Relaxed structures: Ba2BiTaO6

In Ba2BiTaO6, every Bi atom was replaced by Al, Sc or Sb. Each began in the structure of Ba2BiTaO6, and the atoms and the lattice relaxed within its symmetry.

Ba2SbTaO6 (P4/mmm), unstable to distortion according to a learned potential, relaxed in PBE (Quantum ESPRESSO) (doubtful):
{"group": "P4/mmm", "cell": {"a": 4.241, "c": 8.648}, "sites": [["Ba", "2g", 0, 0, 0.2529], ["O", "2e", 0, 0.5, 0.5], ["O", "2f", 0, 0.5, 0], ["O", "2h", 0.5, 0.5, 0.2259], ["Sb", "1d", 0.5, 0.5, 0.5], ["Ta", "1c", 0.5, 0.5, 0]]}
